Relaxed structures: MgCdHg2Se4

Biaxial strain was applied to MgCdHg2Se4 in the (010) plane. Positive strain is tensile. Indices refer to the conventional cell of the ordered crystal (P-1). The atoms and the rest of the lattice relaxed, so that the only stress is the imposed one.

MgCdHg2Se4 (P-1), relaxed in r2SCAN (VASP):
{"group": "P-1", "cell": {"a": 4.623, "b": 7.057, "c": 13.449, "alpha": 95.89, "beta": 99.87, "gamma": 90.01}, "sites": [["Cd", "2i", 0.3822, 0.6245, 0.7492], ["Hg", "1c", 0, 0.5, 0], ["Hg", "1d", 0.5, 0, 0], ["Hg", "2i", 0.2579, 0.245, 0.4991], ["Mg", "2i", 0.1238, 0.8744, 0.2494], ["Se", "2i", 0.1502, 0.8921, 0.6358], ["Se", "2i", 0.2169, 0.1312, 0.1331], ["Se", "2i", 0.2681, 0.3588, 0.8648], ["Se", "2i", 0.3305, 0.6195, 0.3677]]}

MgCdHg2Se4 (P-1), -2.4% biaxial strain in the (010) plane, relaxed in r2SCAN (VASP):
{"group": "P-1", "cell": {"a": 4.512, "b": 7.181, "c": 13.124, "alpha": 95.19, "beta": 99.84, "gamma": 90.02}, "sites": [["Cd", "2i", 0.3981, 0.6242, 0.749], ["Hg", "1c", 0, 0.5, 0], ["Hg", "1d", 0.5, 0, 0], ["Hg", "2i", 0.2573, 0.2448, 0.4992], ["Mg", "2i", 0.1093, 0.8743, 0.2493], ["Se", "2i", 0.1666, 0.8927, 0.6348], ["Se", "2i", 0.1997, 0.1318, 0.1321], ["Se", "2i", 0.2857, 0.3583, 0.866], ["Se", "2i", 0.3141, 0.6193, 0.3691]]}

MgCdHg2Se4 (P-1), -2.4% biaxial strain in the (010) plane, relaxed in PBEsol (VASP):
{"group": "P-1", "cell": {"a": 4.297, "b": 7.159, "c": 12.967, "alpha": 95.13, "beta": 99.54, "gamma": 90.03}, "sites": [["Cd", "2i", 0.408, 0.6238, 0.749], ["Hg", "1c", 0, 0.5, 0], ["Hg", "1d", 0.5, 0, 0], ["Hg", "2i", 0.2448, 0.2459, 0.4994], ["Mg", "2i", 0.1273, 0.8757, 0.2494], ["Se", "2i", 0.1702, 0.1406, 0.1285], ["Se", "2i", 0.1944, 0.8998, 0.6365], ["Se", "2i", 0.294, 0.6146, 0.3729], ["Se", "2i", 0.3056, 0.3531, 0.8651]]}

MgCdHg2Se4 (P-1), -1.2% biaxial strain in the (010) plane, relaxed in r2SCAN (VASP):
{"group": "P-1", "cell": {"a": 4.568, "b": 7.118, "c": 13.285, "alpha": 95.55, "beta": 99.84, "gamma": 90.02}, "sites": [["Cd", "2i", 0.3906, 0.6244, 0.7491], ["Hg", "1c", 0, 0.5, 0], ["Hg", "1d", 0.5, 0, 0], ["Hg", "2i", 0.2576, 0.2449, 0.4991], ["Mg", "2i", 0.1163, 0.8743, 0.2494], ["Se", "2i", 0.1586, 0.8922, 0.6353], ["Se", "2i", 0.2081, 0.1314, 0.1326], ["Se", "2i", 0.277, 0.3586, 0.8654], ["Se", "2i", 0.322, 0.6195, 0.3684]]}

MgCdHg2Se4 (P-1), -1.2% biaxial strain in the (010) plane, relaxed in PBEsol (VASP):
{"group": "P-1", "cell": {"a": 4.35, "b": 7.099, "c": 13.127, "alpha": 95.46, "beta": 99.54, "gamma": 90.03}, "sites": [["Cd", "2i", 0.4034, 0.6239, 0.7493], ["Hg", "1c", 0, 0.5, 0], ["Hg", "1d", 0.5, 0, 0], ["Hg", "2i", 0.2449, 0.2464, 0.4993], ["Mg", "2i", 0.1302, 0.8758, 0.2496], ["Se", "2i", 0.1779, 0.1393, 0.1289], ["Se", "2i", 0.1871, 0.8984, 0.6366], ["Se", "2i", 0.2975, 0.3539, 0.8648], ["Se", "2i", 0.3016, 0.6152, 0.3724]]}

MgCdHg2Se4 (P-1), +1.2% biaxial strain in the (010) plane, relaxed in r2SCAN (VASP):
{"group": "P-1", "cell": {"a": 4.679, "b": 6.997, "c": 13.608, "alpha": 96.18, "beta": 99.84, "gamma": 90.01}, "sites": [["Cd", "2i", 0.3727, 0.6246, 0.7493], ["Hg", "1c", 0, 0.5, 0], ["Hg", "1d", 0.5, 0, 0], ["Hg", "2i", 0.2578, 0.2451, 0.499], ["Mg", "2i", 0.1331, 0.8745, 0.2495], ["Se", "2i", 0.1413, 0.8922, 0.6364], ["Se", "2i", 0.2265, 0.1314, 0.1338], ["Se", "2i", 0.2579, 0.3584, 0.8639], ["Se", "2i", 0.3399, 0.6193, 0.367]]}

MgCdHg2Se4 (P-1), +1.2% biaxial strain in the (010) plane, relaxed in PBEsol (VASP):
{"group": "P-1", "cell": {"a": 4.456, "b": 6.981, "c": 13.446, "alpha": 96.17, "beta": 99.54, "gamma": 90.04}, "sites": [["Cd", "2i", 0.3889, 0.6239, 0.7497], ["Hg", "1c", 0, 0.5, 0], ["Hg", "1d", 0.5, 0, 0], ["Hg", "2i", 0.2454, 0.247, 0.4988], ["Mg", "2i", 0.142, 0.876, 0.25], ["Se", "2i", 0.171, 0.8969, 0.6376], ["Se", "2i", 0.1952, 0.138, 0.13], ["Se", "2i", 0.2793, 0.3545, 0.8638], ["Se", "2i", 0.3186, 0.616, 0.3712]]}

MgCdHg2Se4 (P-1), +2.4% biaxial strain in the (010) plane, relaxed in r2SCAN (VASP):
{"group": "P-1", "cell": {"a": 4.734, "b": 6.939, "c": 13.77, "alpha": 96.44, "beta": 99.84, "gamma": 90.01}, "sites": [["Cd", "2i", 0.3624, 0.6247, 0.7493], ["Hg", "1c", 0, 0.5, 0], ["Hg", "1d", 0.5, 0, 0], ["Hg", "2i", 0.2579, 0.2451, 0.499], ["Mg", "2i", 0.1426, 0.8745, 0.2495], ["Se", "2i", 0.132, 0.8927, 0.6371], ["Se", "2i", 0.2366, 0.1318, 0.1345], ["Se", "2i", 0.2475, 0.3581, 0.8632], ["Se", "2i", 0.3496, 0.6189, 0.3661]]}

MgCdHg2Se4 (P-1), +2.4% biaxial strain in the (010) plane, relaxed in PBEsol (VASP):
{"group": "P-1", "cell": {"a": 4.508, "b": 6.925, "c": 13.605, "alpha": 96.5, "beta": 99.54, "gamma": 90.04}, "sites": [["Cd", "2i", 0.3806, 0.624, 0.7498], ["Hg", "1c", 0, 0.5, 0], ["Hg", "1d", 0.5, 0, 0], ["Hg", "2i", 0.2457, 0.2471, 0.4985], ["Mg", "2i", 0.1498, 0.8759, 0.2501], ["Se", "2i", 0.162, 0.8968, 0.6383], ["Se", "2i", 0.2046, 0.1376, 0.1306], ["Se", "2i", 0.2693, 0.3547, 0.863], ["Se", "2i", 0.3278, 0.616, 0.3706]]}

MgCdHg2Se4 (P-1), +2.4% biaxial strain in the (010) plane, other dimensions held, relaxed in r2SCAN (VASP):
{"group": "P-1", "cell": {"a": 4.734, "b": 7.059, "c": 13.77, "alpha": 84.0, "beta": 80.16, "gamma": 90.0}, "sites": [["Cd", "2i", 0.1383, 0.8752, 0.7493], ["Hg", "1c", 0, 0.5, 0], ["Hg", "1d", 0.5, 0, 0], ["Hg", "2i", 0.2423, 0.2551, 0.4992], ["Mg", "2i", 0.3572, 0.6254, 0.2495], ["Se", "2i", 0.1457, 0.88, 0.3652], ["Se", "2i", 0.2572, 0.1406, 0.8626], ["Se", "2i", 0.258, 0.3693, 0.1353], ["Se", "2i", 0.372, 0.6088, 0.6375]]}

MgCdHg2Se4 (P-1), +2.4% biaxial strain in the (010) plane, other dimensions held, relaxed in PBEsol (VASP):
{"group": "P-1", "cell": {"a": 4.508, "b": 7.042, "c": 13.605, "alpha": 95.93, "beta": 99.54, "gamma": 90.03}, "sites": [["Cd", "2i", 0.3825, 0.6243, 0.7498], ["Hg", "1c", 0, 0.5, 0], ["Hg", "1d", 0.5, 0, 0], ["Hg", "2i", 0.2472, 0.2468, 0.499], ["Mg", "2i", 0.1435, 0.8756, 0.25], ["Se", "2i", 0.1584, 0.8943, 0.6378], ["Se", "2i", 0.2095, 0.1358, 0.1314], ["Se", "2i", 0.2671, 0.3572, 0.8632], ["Se", "2i", 0.3312, 0.6171, 0.3695]]}
